Relaxed structures: TiTe2

In TiTe2, every Te atom was replaced by S or Se. Each began in the structure of TiTe2, and the atoms and the lattice relaxed within its symmetry.

TiSe2 (P63/mmc), relaxed in LDA (GPAW):
{"group": "P6_3/mmc", "cell": {"a": 3.415, "c": 12.111}, "sites": [["Se", "4f", "1/3", "2/3", 0.6189], ["Ti", "2c", "1/3", "2/3", 0.25]]}
